Tetragonal Ti2CrIr2NiIn2 from first principles

Ti2CrIr2NiIn2 was modelled from Ti2CrIr2NiGa2 (P-4m2) by replacing Ga by In.

Structure relaxed by PBEsol in the program VASP. Relaxed separately: the machine-learned potential PET-OMat-S.

Computing times, on virtual CPUs of a shared AMD EPYC server
Method | k-points | One run
PBEsol (VASP) | 9×9×6 | not given
r2SCAN (our DFT code) | 9×9×6 | 3.2 min on 1 CPU
PET-OMat-S | n/a | under 1 s on 1 CPU
PBEsol+DMFT (w2dynamics) | 10×10×6 | not given
One run is the wall time to compute the 8-atom cell from scratch, at fixed geometry with those k-points, plus any analysis of its bands, orbitals and charges, which differs between methods. DMFT's k-points and times are for primitive cells, which can have fewer atoms, and one run covers its bands and all the iterations of its loop.

The anisotropy is the energy with the spins across an axis, as a mean over such directions, less that with them along it. Here that axis is the crystal's main axis of symmetry. It is the spin-orbit part alone, with no dipolar or shape energy, for a perfectly ordered crystal at 0 K, from the magnetic force theorem on a finer k-mesh than the one listed (in the first method, 15×15×11). In tests on 17 metals, PBEsol gave the measured sign for 16, but came within a factor of two for only 10. Bulk Ti2CrIr2NiIn2 was computed with parallel spins. At its relaxed geometry under PBEsol, one antiparallel start ends about 80 meV per magnetic atom higher, and no other order was tried.

{"space_group": "P-4m2 (No. 115)", "abc_angstrom": [4.396, 4.396, 6.189], "angles": [90, 90, 90], "sites": [["Ti", "2g", 0, 0.5, 0.2481], ["Cr", "1a", 0, 0, 0], ["Ni", "1c", 0.5, 0.5, 0.5], ["In", "2g", 0.5, 0, 0.2558], ["Ir", "1b", 0.5, 0.5, 0], ["Ir", "1d", 0, 0, 0.5]]}

Method | Formation energy (eV/atom) | Spin moment per atom (μB) | Volume per atom (Å³) | Magnetocrystalline anisotropy (positive for an easy axis), in meV/atom
PBEsol | −0.363 | 0.15 | 14.95 | −0.079
PET-OMat-S | −0.339 | n/a | 15.62 | n/a

It has no band gap in PBEsol. The hybrid HSE06 in our DFT code has no result, as its electronic state failed the program's own checks. Dynamical mean-field theory (PBEsol+DMFT in w2dynamics; U = 4.5 eV and J = 0.7 eV on Cr d; U = 8.5 eV and J = 0.93 eV on Ni d; U = 3.7 eV and J = 0.57 eV on Ti d) describes the paramagnet at 600 K. Such results depend on U and J. The paramagnet is a metal whose carriers scatter strongly off the large moments of Cr, so no mass enhancement is given. It has unscreened d moments of up to 2.1 μB.

At 0 K, PBEsol in our DFT code finds no imaginary vibration at the zone centre, though r2SCAN in our DFT code finds it unstable against strain.